Relaxed structures: K2TaNbO6

One point defect at a time was put into K2TaNbO6: O vacancy (next to 2 Ta); H interstitial. The perfect cell has 30 atoms. Its lattice was held, and the atoms relaxed.

A neutral H interstitial in K2TaNbO6 (P4/mmm), 30-atom cell, spin-polarized, relaxed in PBEsol (Quantum ESPRESSO):
{"group": "Cmmm", "cell": {"a": 5.637, "b": 16.912, "c": 7.973}, "sites": [["H", "2b", 0, 0.5, 0], ["K", "4l", 0, 0.5, 0.2742], ["K", "8n", 0, 0.1662, 0.2539], ["Nb", "2d", 0, 0, 0.5], ["Nb", "4j", 0, 0.3326, 0.5], ["O", "4e", 0.25, 0.25, 0], ["O", "4f", 0.25, 0.25, 0.5], ["O", "4k", 0, 0, 0.2496], ["O", "8n", 0, 0.3329, 0.2491], ["O", "8p", 0.2442, 0.4188, 0], ["O", "8q", 0.2495, 0.0837, 0.5], ["Ta", "2a", 0, 0, 0], ["Ta", "4i", 0, 0.3322, 0]]}
